Relaxed structures: Sc8Ru2ZnCu

In Sc8Ru2ZnCu, every Cu atom was replaced by Li, Cd or Hg. Each began in the structure of Sc8Ru2ZnCu, and the atoms and the lattice relaxed within its symmetry.

Sc8Ru2ZnCu (I4/mmm), relaxed in PBEsol (VASP):
{"group": "I4/mmm", "cell": {"a": 4.531, "c": 22.792}, "sites": [["Cu", "2b", 0, 0, 0.5], ["Ru", "4d", 0, 0.5, 0.25], ["Sc", "4e", 0, 0, 0.1834], ["Sc", "4e", 0, 0, 0.316], ["Sc", "8g", 0, 0.5, 0.072], ["Zn", "2a", 0, 0, 0]]}

Sc8Ru2ZnCd (I4/mmm), held on the lattice of Sc8Ru2ZnCu, spin-polarized, relaxed in PBEsol (VASP):
{"group": "I4/mmm", "cell": {"a": 4.531, "c": 22.791}, "sites": [["Cd", "2b", 0, 0, 0.5], ["Ru", "4d", 0, 0.5, 0.25], ["Sc", "4e", 0, 0, 0.1844], ["Sc", "4e", 0, 0, 0.3156], ["Sc", "8g", 0, 0.5, 0.0806], ["Zn", "2a", 0, 0, 0]]}
